Relaxed structures: MnS2

In MnS2, every S atom was replaced by O or Se. Each began in the structure of MnS2, and the atoms and the lattice relaxed within its symmetry.

MnO2 (Pa-3), spin-polarized, relaxed in PBEsol (VASP):
{"group": "Pa-3", "cell": {"a": 4.671}, "sites": [["Mn", "4a", 0, 0, 0], ["O", "8c", 0.1567, 0.6567, 0.8433]]}
